Relaxed structures: BaSr2O3

One point defect at a time was put into BaSr2O3: O vacancy (next to 6 Sr); Sr vacancy. The perfect cell has 24 atoms. Its lattice was held, and the atoms relaxed.

BaSr2O3 (P-3m1), relaxed in PBEsol (Quantum ESPRESSO):
{"group": "P-3m1", "cell": {"a": 3.704, "c": 9.121}, "sites": [["Ba", "1a", 0, 0, 0], ["O", "1b", 0, 0, 0.5], ["O", "2d", "1/3", "2/3", 0.1814], ["Sr", "2d", "1/3", "2/3", 0.6594]]}

A neutral O vacancy (next to 6 Sr) in BaSr2O3 (P-3m1), 24-atom cell, spin-polarized, relaxed in PBEsol (Quantum ESPRESSO):
{"group": "P-3m1", "cell": {"a": 7.409, "c": 9.121}, "sites": [["Ba", "1a", 0, 0, 0], ["Ba", "3e", 0, 0.5, 0], ["O", "2d", "1/3", "2/3", 0.1852], ["O", "3f", 0, 0.5, 0.5], ["O", "6i", 0.166, 0.3321, 0.8146], ["Sr", "2d", "1/3", "2/3", 0.6596], ["Sr", "6i", 0.1719, 0.3439, 0.3338]]}

A neutral Sr vacancy in BaSr2O3 (P-3m1), 24-atom cell, spin-polarized, relaxed in PBEsol (Quantum ESPRESSO):
{"group": "P3m1", "cell": {"a": 7.409, "c": 9.121}, "sites": [["Ba", "1c", "2/3", "1/3", 0.0137], ["Ba", "3d", 0.1631, 0.3262, 0.9888], ["O", "1a", 0, 0, 0.184], ["O", "1b", "1/3", "2/3", 0.8201], ["O", "1c", "2/3", "1/3", 0.5008], ["O", "3d", 0.0009, 0.5005, 0.1796], ["O", "3d", 0.1806, 0.3611, 0.4861], ["O", "3d", 0.367, 0.1835, 0.8352], ["Sr", "1b", "1/3", "2/3", 0.3305], ["Sr", "3d", 0.3239, 0.1619, 0.349], ["Sr", "3d", 0.5001, 0.0003, 0.6582]]}
